Relaxed structures: ZrTiTe4

In ZrTiTe4, one Te atom in 16 (next to 1 Ti and 2 Zr) was replaced by S or Bi. All runs used one cell of 24 atoms, in which the atoms and the lattice relaxed.

ZrTiTe4 (P2/m), relaxed in LDA (CP2K):
{"group": "P2/m", "cell": {"a": 6.486, "b": 3.796, "c": 6.576, "beta": 90.1}, "sites": [["Te", "2m", 0.2634, 0, 0.6566], ["Te", "2n", 0.2733, 0.5, 0.177], ["Ti", "1f", 0, 0.5, 0.5], ["Zr", "1a", 0, 0, 0]]}

S substituting for Te (next to 1 Ti and 2 Zr) in ZrTiTe4 (P2/m), 1 in 16, relaxed in r2SCAN+D3(BJ) (our DFT code):
24
Lattice="-6.6969 0 -6.6363 6.7069 0 -6.6175 0.005 -7.7289 -6.6269" pbc="T T T"
Te 4.379 -7.707 -14.962
S 1.227 -5.797 -14.571
Zr 0.061 -7.655 -13.301
Ti -3.337 -5.797 -13.293
Ti 3.284 -5.797 -13.258
Zr 0.061 -3.938 -13.301
Te -4.403 -7.717 -11.577
Te -4.403 -3.876 -11.577
Te -1.197 -5.797 -11.492
Te 5.512 -5.797 -11.507
Te 2.323 -3.834 -11.523
Te -1.164 -1.966 -11.526
Te 1.185 -5.797 -8.417
Te -5.512 -1.959 -8.422
Te 1.19 -1.906 -8.413
Te -2.273 0 -8.351
Te -2.328 -3.886 -8.345
Te 4.428 -3.865 -8.342
Zr -0.004 -3.853 -6.655
Ti -3.348 -1.934 -6.647
Ti 3.354 -1.931 -6.637
Te -1.169 -1.898 -4.899
Te 2.318 -0.03 -4.897
Zr -0.009 -0.011 -0.028

S substituting for Te (next to 1 Ti and 2 Zr) in ZrTiTe4 (P2/m), 1 in 16, relaxed in rVV10 (our DFT code):
24
Lattice="-6.766 0 -6.6734 6.7682 0 -6.6465 0.0011 -7.8159 -6.66" pbc="T T T"
Te -2.296 -7.815 -15.075
Te 4.416 -7.796 -15.055
S 1.23 -5.862 -14.664
Zr 0.059 -7.736 -13.373
Ti -3.375 -5.862 -13.361
Zr 0.059 -3.988 -13.373
Ti 3.302 -5.862 -13.33
Te -4.456 -7.803 -11.612
Te -4.456 -3.921 -11.612
Te 2.336 -3.878 -11.559
Te -1.181 -1.991 -11.564
Te -1.212 -5.862 -11.527
Te 5.56 -5.862 -11.538
Te 1.189 -5.862 -8.477
Te -5.573 -1.979 -8.49
Te 1.194 -1.929 -8.476
Te -2.352 -3.928 -8.408
Te 4.47 -3.909 -8.402
Zr -0.009 -3.896 -6.685
Ti -3.388 -1.954 -6.681
Ti 3.379 -1.954 -6.667
Te -1.182 -1.917 -4.904
Te 2.335 -0.03 -4.899
Zr -0.01 -0.012 -0.025

S substituting for Te (next to 1 Ti and 2 Zr) in ZrTiTe4 (P2/m), 1 in 16, relaxed in LDA (CP2K):
24
Lattice="-6.5359 0 -6.5014 6.5359 0 -6.4731 0 -7.553 -6.4872" pbc="T T T"
Te -2.22 -7.551 -14.711
Te 4.26 -7.534 -14.69
S 1.192 -5.665 -14.314
Zr 0.055 -7.476 -13.019
Ti -3.26 -5.665 -13.014
Ti 3.186 -5.665 -12.98
Zr 0.055 -3.853 -13.019
Te -4.303 -7.541 -11.288
Te -4.303 -3.788 -11.288
Te -1.172 -5.665 -11.2
Te 5.37 -5.665 -11.213
Te 2.255 -3.749 -11.233
Te -1.145 -1.921 -11.236
Te 1.148 -5.665 -8.285
Te -5.385 -1.914 -8.298
Te 1.151 -1.863 -8.284
Te -2.276 -3.796 -8.217
Te 4.316 -3.778 -8.209
Zr -0.01 -3.764 -6.514
Ti -3.275 -1.885 -6.511
Ti 3.261 -1.892 -6.497
Te -1.145 -1.855 -4.749
Te 2.255 -0.028 -4.746
Zr -0.01 -0.012 -0.027

Bi substituting for Te (next to 1 Ti and 2 Zr) in ZrTiTe4 (P2/m), 1 in 16, relaxed in r2SCAN+D3(BJ) (our DFT code):
24
Lattice="-6.7126 0 -6.6283 6.7206 0 -6.6081 0.004 -7.7478 -6.6182" pbc="T T T"
Bi 1.213 -5.811 -15.147
Te -2.285 -7.736 -14.94
Ti -3.352 -5.811 -13.243
Ti 3.357 -5.811 -13.208
Zr 0.01 -3.874 -13.206
Te -4.413 -7.735 -11.54
Te -1.191 -5.811 -11.456
Te 5.553 -5.811 -11.456
Te -4.413 -3.886 -11.54
Te 2.323 -3.868 -11.52
Te -1.179 -1.937 -11.465
Te 1.191 -5.811 -8.388
Te -5.515 -1.955 -8.388
Te 1.202 -1.918 -8.378
Te -2.328 -3.872 -8.32
Te 4.427 -3.886 -8.312
Te 4.388 -0.002 -8.31
Zr -0.008 -3.872 -6.63
Ti 3.369 -1.957 -6.607
Ti -3.347 -1.916 -6.617
Zr 0.006 0 -6.588
Te 2.319 -0.006 -4.902
Te -1.183 -1.937 -4.847
Zr -0.012 -0.002 -0.012

Bi substituting for Te (next to 1 Ti and 2 Zr) in ZrTiTe4 (P2/m), 1 in 16, relaxed in rVV10 (our DFT code):
24
Lattice="-6.783 0 -6.6888 6.798 0 -6.6753 0.0075 -7.8234 -6.682" pbc="T T T"
Bi 1.227 -5.868 -15.318
Te -2.299 -7.813 -15.098
Te 4.447 -7.822 -15.088
Ti -3.38 -5.868 -13.371
Ti 3.411 -5.868 -13.328
Zr 0.008 -3.903 -13.324
Te -4.457 -7.81 -11.636
Te 5.628 -5.868 -11.554
Te -4.457 -3.925 -11.636
Te 2.352 -3.908 -11.619
Te -1.183 -1.952 -11.557
Te -1.194 -5.868 -11.548
Te 1.208 -5.868 -8.49
Te -5.575 -1.978 -8.483
Te 1.215 -1.934 -8.477
Te -2.351 -3.914 -8.412
Te 4.484 -3.922 -8.41
Zr 0.001 -3.911 -6.699
Ti 3.409 -1.973 -6.672
Ti -3.381 -1.938 -6.679
Zr 0 -0.008 -6.642
Te -1.191 -1.96 -4.875
Te 2.345 -0.004 -4.937
Zr -0.007 -0.001 -0.017

Bi substituting for Te (next to 1 Ti and 2 Zr) in ZrTiTe4 (P2/m), 1 in 16, relaxed in LDA (CP2K):
24
Lattice="-6.5583 0 -6.5136 6.5655 0 -6.4932 0.0036 -7.5573 -6.5034" pbc="T T T"
Bi 1.18 -5.668 -14.914
Te 4.292 -7.554 -14.709
Te -2.23 -7.549 -14.724
Ti -3.273 -5.668 -13.015
Ti 3.3 -5.668 -12.97
Zr -0.004 -3.768 -12.975
Te -4.316 -7.542 -11.297
Te -4.316 -3.793 -11.297
Te 2.265 -3.775 -11.282
Te -1.16 -5.668 -11.215
Te 5.428 -5.668 -11.213
Te -1.152 -1.888 -11.222
Te 1.166 -5.668 -8.292
Te -5.39 -1.907 -8.291
Te 1.172 -1.872 -8.281
Te -2.274 -3.782 -8.215
Te 4.328 -3.787 -8.211
Zr 0.003 -3.778 -6.519
Ti -3.275 -1.876 -6.502
Ti 3.287 -1.902 -6.492
Zr -0.007 -0.011 -6.472
Te 2.261 -0.004 -4.778
Te -1.156 -1.891 -4.719
Zr -0.001 0 -0.015
